Relaxed structures: AuCuSn2

In AuCuSn2, every Cu atom was replaced by Co or Ag. Each began in the structure of AuCuSn2, and the atoms and the lattice relaxed within its symmetry.

AuAgSn2 (Imm2), held on the lattice of AuCuSn2, relaxed in LDA (Quantum ESPRESSO):
{"group": "Imm2", "cell": {"a": 4.224, "b": 10.379, "c": 7.241}, "sites": [["Ag", "4d", 0, 0.3772, 0.9976], ["Au", "4d", 0, 0.1272, 0.0025], ["Sn", "2a", 0, 0, 0.3343], ["Sn", "2b", 0, 0.5, 0.3363], ["Sn", "4d", 0, 0.2483, 0.6646]]}
